Relaxed structures: HfTi2N3

Films of HfTi2N3 with (10-10) faces were cut to different thicknesses. Each has the bulk's composition, and bare surfaces. Indices refer to the conventional cell of the ordered crystal (P-3m1). On the cubic axes of the simpler crystal in which Ti and Hf aren't told apart, (10-10) is of the type {211}. The in-plane lattice was held at the bulk's, and all atoms relaxed.

The (10-10) surface of HfTi2N3 (P-3m1), 5.4 Å film, relaxed in PBE (VASP):
12
Lattice="3.0936 0 0 0 7.4863 0 0 0 17.4653" pbc="T T F"
N 0 2.448 6.643
Ti 0 6.254 6.817
Hf 1.547 3.59 7.282
N 1.547 7.368 7.444
Ti 0 1.196 8.099
N 0 5.025 8.32
N 1.547 2.461 9.145
Ti 1.547 6.291 9.366
N 0 0.119 10.021
Hf 0 3.896 10.183
Ti 1.547 1.233 10.648
N 1.547 5.038 10.822

The (10-10) surface of HfTi2N3 (P-3m1), 8.0 Å film, relaxed in PBE (VASP):
18
Lattice="3.0936 0 0 0 7.4863 0 0 0 20.1444" pbc="T T F"
N 0 2.431 6.662
Ti 0 6.326 6.816
Hf 1.547 3.595 7.216
N 1.547 7.41 7.458
Ti 0 1.215 8.217
N 0 5.052 8.3
N 1.547 2.486 9.109
Ti 1.547 6.299 9.284
N 0 0 10.072
Hf 0 3.743 10.072
Ti 1.547 1.188 10.86
N 1.547 5 11.035
N 0 2.435 11.844
Ti 0 6.271 11.928
N 1.547 0.076 12.687
Hf 1.547 3.891 12.929
Ti 0 1.16 13.328
N 0 5.056 13.482

The (10-10) surface of HfTi2N3 (P-3m1), 10.7 Å film, relaxed in PBE (VASP):
24
Lattice="3.0936 0 0 0 7.4863 0 0 0 22.8236" pbc="T T F"
N 0 2.444 6.671
Ti 0 6.368 6.813
Hf 1.547 3.621 7.193
N 1.547 7.446 7.459
Ti 0 1.24 8.23
N 0 5.067 8.282
N 1.547 2.501 9.116
Ti 1.547 6.314 9.278
Hf 0 3.771 10.017
N 0 0.034 10.085
Ti 1.547 1.158 10.989
N 1.547 5.026 11
N 0 2.461 11.824
Ti 0 6.328 11.834
N 1.547 7.452 12.739
Hf 1.547 3.716 12.806
Ti 0 1.173 13.545
N 0 4.986 13.707
N 1.547 2.419 14.541
Ti 1.547 6.247 14.593
N 0 0.041 15.364
Hf 0 3.865 15.631
Ti 1.547 1.118 16.011
N 1.547 5.043 16.153
